Relaxed structures: LiAgTa2O6

In LiAgTa2O6, every Ag atom was replaced by Na, K, Cu or Au. Each began in the structure of LiAgTa2O6, and the atoms and the lattice relaxed within its symmetry.

LiCuTa2O6 (R3), relaxed in PBE (VASP):
{"group": "R3", "cell": {"a": 5.221, "c": 14.1}, "sites": [["Cu", "3a", 0, 0, 0.2552], ["Li", "3a", 0, 0, 0.714], ["O", "9b", 0.0019, 0.6252, 0.7576], ["O", "9b", 0.0095, 0.3921, 0.2606], ["Ta", "3a", 0, 0, 0.0025], ["Ta", "3a", 0, 0, 0.497]]}

LiAuTa2O6 (R3), relaxed in PBE (VASP):
{"group": "R3", "cell": {"a": 5.395, "c": 14.155}, "sites": [["Au", "3a", 0, 0, 0.7428], ["Li", "3a", 0, 0, 0.2922], ["O", "9b", 0.0598, 0.7247, 0.5745], ["O", "9b", 0.0995, 0.3432, 0.0714], ["Ta", "3a", 0, 0, 0.5059], ["Ta", "3a", 0, 0, 0.9976]]}

LiAuTa2O6 (R3), held on the lattice of LiAgTa2O6, relaxed in PBE (VASP):
{"group": "R3", "cell": {"a": 5.42, "c": 14.008}, "sites": [["Au", "3a", 0, 0, 0.7424], ["Li", "3a", 0, 0, 0.2914], ["O", "9b", 0.0614, 0.7257, 0.5745], ["O", "9b", 0.0994, 0.3433, 0.0716], ["Ta", "3a", 0, 0, 0.5061], ["Ta", "3a", 0, 0, 0.998]]}
